Relaxed structures: Hf2CuAl3

Films of Hf2CuAl3 with (010) faces were cut to different thicknesses. Each has the bulk's composition, and bare surfaces. Indices refer to the conventional cell of the ordered crystal (Cm). The in-plane lattice was held at the bulk's, and all atoms relaxed.

The (010) surface of Hf2CuAl3 (Cm), 4.3 Å film, relaxed in PBEsol (VASP):
12
Lattice="7.4844 0 0 -0.0294 6.2171 0 0 0 15.1443" pbc="T T F"
Al 2.362 0 6.233
Al 5.163 3.258 6.249
Al 2.316 3.115 6.259
Cu 5.051 6.041 6.514
Hf 7.43 1.561 6.862
Hf 0.043 4.675 6.986
Hf 3.8 1.567 8.159
Hf 3.673 4.67 8.283
Cu 1.323 2.933 8.63
Al 6.073 0.006 8.886
Al 1.436 0.15 8.895
Al 6.09 3.109 8.912

The (010) surface of Hf2CuAl3 (Cm), 6.4 Å film, relaxed in PBEsol (VASP):
18
Lattice="7.4844 0 0 -0.0294 6.2171 0 0 0 17.2887" pbc="T T F"
Al 2.491 0.047 6.336
Al 5.037 3.353 6.324
Al 2.378 3.019 6.431
Hf 7.385 1.583 6.573
Cu 4.991 6.004 6.591
Hf 0.081 4.662 6.692
Al 1.293 0.194 8.644
Hf 3.862 1.582 8.644
Cu 1.251 2.83 8.644
Al 6.241 3.156 8.644
Hf 3.536 4.677 8.644
Al 6.185 6.178 8.644
Hf 0.081 4.662 10.597
Hf 7.385 1.583 10.716
Cu 4.991 6.004 10.698
Al 2.378 3.019 10.858
Al 2.491 0.047 10.953
Al 5.037 3.353 10.964

The (010) surface of Hf2CuAl3 (Cm), 8.6 Å film, relaxed in PBEsol (VASP):
24
Lattice="7.4844 0 0 -0.0294 6.2171 0 0 0 19.433" pbc="T T F"
Al 2.454 0.053 6.316
Al 5.06 3.297 6.318
Al 2.35 3.048 6.385
Hf 7.399 1.582 6.598
Cu 5 6.043 6.593
Hf 0.048 4.669 6.667
Hf 3.846 1.582 8.544
Hf 3.589 4.68 8.529
Al 1.249 0.16 8.648
Cu 1.256 2.875 8.637
Al 6.315 3.164 8.669
Al 6.164 6.15 8.72
Al 2.436 3.041 10.713
Al 2.587 0.055 10.764
Al 4.977 3.269 10.785
Cu 4.983 5.983 10.796
Hf 7.346 1.571 10.904
Hf 0.089 4.69 10.889
Hf 3.805 1.56 12.766
Cu 1.273 2.935 12.84
Hf 3.642 4.691 12.835
Al 6.077 6.156 13.048
Al 1.333 0.189 13.115
Al 6.181 3.161 13.117
